Crystal record: HSbTe2 (C2/m)

This crystal was derived from HSbS2 (C2/m) by replacing S by Te.

VASP relaxed the cell in r2SCAN+D3(BJ), with PBE PAW potentials (H, Sb, Te), a 520 eV cutoff, Gaussian smearing of 0.02 eV. A copy was also relaxed with the hybrid HSE06+D3 (VASP).

Computing times, on virtual CPUs of a shared Intel Xeon server
Method | k-points | One run
r2SCAN+D3(BJ) (VASP) | 5×4×5 | 3.3 min on 1 CPU
SCAN (VASP) | 5×4×5 | 5.4 min on 1 CPU
SCAN+rVV10 (VASP) | 5×4×5 | 3.2 min on 2 CPUs
HSE06+D3 (VASP) | 3×2×3 | 8.1 min on 1 CPU
ωB97X (VASP) | 3×2×3 | 4.5 min on 2 CPUs
One run is the wall time to compute the 8-atom cell from scratch, at fixed geometry with those k-points, plus any analysis of its bands, orbitals and charges, which differs between methods. Semilocal runs correct the energies, forces and stresses of HSE06+D3 (VASP) for a coarse k-mesh, and a single run's time leaves them out.

Spin-orbit coupling is left out of the properties listed below, though the crystal holds Sb and Te. Optical values are for the mean permittivity over polarisations, from direct transitions, broadened by 0.1 eV or more, and lack excitons, local fields and phonons. They have a k-mesh of their own (8×6×8), which can leave them a few per cent off. The onset of absorption is not the band gap. In tests on known crystals, it was typically 23% too low in PBEsol and 8% too low in r2SCAN. HSE06+D3 (VASP): In tests on layered crystals, this functional mostly had a layer's own lattice within 1%, but put the layers 2 to 3% too far apart. The HSE06+D3 k-mesh is coarse, which can put its gap about 0.1 eV off.

Method | Band gap (eV) | Formation energy (eV/atom) | Volume per atom (Å³) | Onset of strong absorption (10 per μm), in eV
r2SCAN+D3(BJ) | 0.30 | 0.033 | 28.52 | 1.64
HSE06+D3 | 0.65 | n/a | 28.96 | n/a

In r2SCAN+D3(BJ) the gap is indirect; the valence edge is mainly Te p; the conduction edge is mainly Te p and Sb p. ωB97X typically makes a semiconductor's gap 4.2 eV too wide. The hybrid ωB97X in the program VASP disagrees on the band gap, giving 4.77 eV. Local-orbital LDA in the program SIESTA disagrees on the volume per atom, giving 25.34 Å³.

At 0 K, rev-vdW-DF2 in the program VASP finds no imaginary vibration at the zone centre, though the machine-learned potential PET-OMat-S+D3(BJ) finds almost no stiffness against one strain. In r2SCAN+D3(BJ) it is unstable against its elements.

The crystal is monoclinic (C2/m). Its primitive cell in JSON:
{"lattice_angstrom": [[0.0, 4.336, 0.0], [0.1999, 0.0, 6.6066], [7.9976, -2.168, 1.0739]], "species": ["H", "H", "Te", "Te", "Te", "Te", "Sb", "Sb"], "fractional": [[0.4049, 0.0152, 0.8098], [0.5951, 0.9848, 0.1902], [0.1558, 0.6759, 0.3116], [0.8442, 0.3241, 0.6884], [0.4233, 0.7584, 0.8466], [0.5767, 0.2416, 0.1534], [0.2115, 0.2562, 0.423], [0.7885, 0.7438, 0.577]]}